Relaxed structures: FeCo2Pt

One point defect at a time was put into FeCo2Pt: Fe vacancy; Co-on-Fe antisite; Co-on-Pt antisite. The perfect cell has 32 atoms. Its lattice was held, and the atoms relaxed.

FeCo2Pt (P4/mmm), spin-polarized, relaxed in r2SCAN:
{"group": "P4/mmm", "cell": {"a": 3.66, "c": 3.717}, "sites": [["Co", "2e", 0, 0.5, 0.5], ["Fe", "1a", 0, 0, 0], ["Pt", "1c", 0.5, 0.5, 0]]}

FeCo2Pt (P4/mmm), spin-polarized, relaxed in r2SCAN+rVV10:
{"group": "P4/mmm", "cell": {"a": 3.647, "c": 3.7}, "sites": [["Co", "2e", 0, 0.5, 0.5], ["Fe", "1a", 0, 0, 0], ["Pt", "1c", 0.5, 0.5, 0]]}

A neutral Fe vacancy in FeCo2Pt (P4/mmm), 32-atom cell, spin-polarized, relaxed in r2SCAN:
{"group": "I4/mmm", "cell": {"a": 7.319, "c": 14.869}, "sites": [["Co", "16n", 0, 0.2477, 0.3761], ["Co", "16n", 0, 0.2492, 0.1252], ["Fe", "2b", 0, 0, 0.5], ["Fe", "4c", 0, 0.5, 0], ["Fe", "4d", 0, 0.5, 0.25], ["Fe", "4e", 0, 0, 0.2522], ["Pt", "8f", 0.25, 0.25, 0.25], ["Pt", "8h", 0.2415, 0.2415, 0]]}

A neutral Fe vacancy in FeCo2Pt (P4/mmm), 32-atom cell, spin-polarized, relaxed in PBEsol:
{"group": "I4/mmm", "cell": {"a": 7.263, "c": 14.498}, "sites": [["Co", "16n", 0, 0.2501, 0.1253], ["Co", "16n", 0, 0.2502, 0.3757], ["Fe", "2b", 0, 0, 0.5], ["Fe", "4c", 0, 0.5, 0], ["Fe", "4d", 0, 0.5, 0.25], ["Fe", "4e", 0, 0, 0.2504], ["Pt", "8f", 0.25, 0.25, 0.25], ["Pt", "8h", 0.2432, 0.2432, 0]]}

A neutral Fe vacancy in FeCo2Pt (P4/mmm), 32-atom cell, spin-polarized, relaxed in r2SCAN+rVV10:
{"group": "I4/mmm", "cell": {"a": 7.294, "c": 14.799}, "sites": [["Co", "16n", 0, 0.2484, 0.3763], ["Co", "16n", 0, 0.2486, 0.1254], ["Fe", "2b", 0, 0, 0.5], ["Fe", "4c", 0, 0.5, 0], ["Fe", "4d", 0, 0.5, 0.25], ["Fe", "4e", 0, 0, 0.2527], ["Pt", "8f", 0.25, 0.25, 0.25], ["Pt", "8h", 0.2405, 0.2405, 0]]}

A neutral Co-on-Fe antisite in FeCo2Pt (P4/mmm), 32-atom cell, spin-polarized, relaxed in r2SCAN:
{"group": "I4/mmm", "cell": {"a": 7.319, "c": 14.869}, "sites": [["Co", "2a", 0, 0, 0], ["Co", "16n", 0, 0.2475, 0.1246], ["Co", "16n", 0, 0.25, 0.3757], ["Fe", "2b", 0, 0, 0.5], ["Fe", "4c", 0, 0.5, 0], ["Fe", "4d", 0, 0.5, 0.25], ["Fe", "4e", 0, 0, 0.2529], ["Pt", "8f", 0.25, 0.25, 0.25], ["Pt", "8h", 0.2476, 0.2476, 0]]}

A neutral Co-on-Fe antisite in FeCo2Pt (P4/mmm), 32-atom cell, spin-polarized, relaxed in PBEsol:
{"group": "I4/mmm", "cell": {"a": 7.263, "c": 14.498}, "sites": [["Co", "2a", 0, 0, 0], ["Co", "16n", 0, 0.247, 0.1246], ["Co", "16n", 0, 0.2507, 0.3752], ["Fe", "2b", 0, 0, 0.5], ["Fe", "4c", 0, 0.5, 0], ["Fe", "4d", 0, 0.5, 0.25], ["Fe", "4e", 0, 0, 0.2519], ["Pt", "8f", 0.25, 0.25, 0.25], ["Pt", "8h", 0.2491, 0.2491, 0]]}

A neutral Co-on-Fe antisite in FeCo2Pt (P4/mmm), 32-atom cell, spin-polarized, relaxed in r2SCAN+rVV10:
{"group": "I4/mmm", "cell": {"a": 7.294, "c": 14.799}, "sites": [["Co", "2a", 0, 0, 0], ["Co", "16n", 0, 0.2472, 0.1246], ["Co", "16n", 0, 0.2503, 0.3756], ["Fe", "2b", 0, 0, 0.5], ["Fe", "4c", 0, 0.5, 0], ["Fe", "4d", 0, 0.5, 0.25], ["Fe", "4e", 0, 0, 0.2527], ["Pt", "8f", 0.25, 0.25, 0.25], ["Pt", "8h", 0.2479, 0.2479, 0]]}

A neutral Co-on-Pt antisite in FeCo2Pt (P4/mmm), 32-atom cell, spin-polarized, relaxed in r2SCAN:
{"group": "I4/mmm", "cell": {"a": 7.319, "c": 14.869}, "sites": [["Co", "2a", 0, 0, 0], ["Co", "16n", 0, 0.2442, 0.1229], ["Co", "16n", 0, 0.2512, 0.3757], ["Fe", "8f", 0.25, 0.25, 0.25], ["Fe", "8h", 0.2442, 0.2442, 0], ["Pt", "2b", 0, 0, 0.5], ["Pt", "4c", 0, 0.5, 0], ["Pt", "4d", 0, 0.5, 0.25], ["Pt", "4e", 0, 0, 0.2512]]}

A neutral Co-on-Pt antisite in FeCo2Pt (P4/mmm), 32-atom cell, spin-polarized, relaxed in PBEsol:
{"group": "I4/mmm", "cell": {"a": 7.263, "c": 14.498}, "sites": [["Co", "2b", 0, 0, 0.5], ["Co", "16n", 0, 0.2444, 0.3776], ["Co", "16n", 0, 0.2501, 0.125], ["Fe", "8f", 0.25, 0.25, 0.25], ["Fe", "8h", 0.2449, 0.2449, 0.5], ["Pt", "2a", 0, 0, 0], ["Pt", "4c", 0, 0.5, 0], ["Pt", "4d", 0, 0.5, 0.25], ["Pt", "4e", 0, 0, 0.2505]]}

A neutral Co-on-Pt antisite in FeCo2Pt (P4/mmm), 32-atom cell, spin-polarized, relaxed in r2SCAN+rVV10:
{"group": "I4/mmm", "cell": {"a": 7.294, "c": 14.799}, "sites": [["Co", "2a", 0, 0, 0], ["Co", "16n", 0, 0.2443, 0.1228], ["Co", "16n", 0, 0.2511, 0.3756], ["Fe", "8f", 0.25, 0.25, 0.25], ["Fe", "8h", 0.2444, 0.2444, 0], ["Pt", "2b", 0, 0, 0.5], ["Pt", "4c", 0, 0.5, 0], ["Pt", "4d", 0, 0.5, 0.25], ["Pt", "4e", 0, 0, 0.251]]}
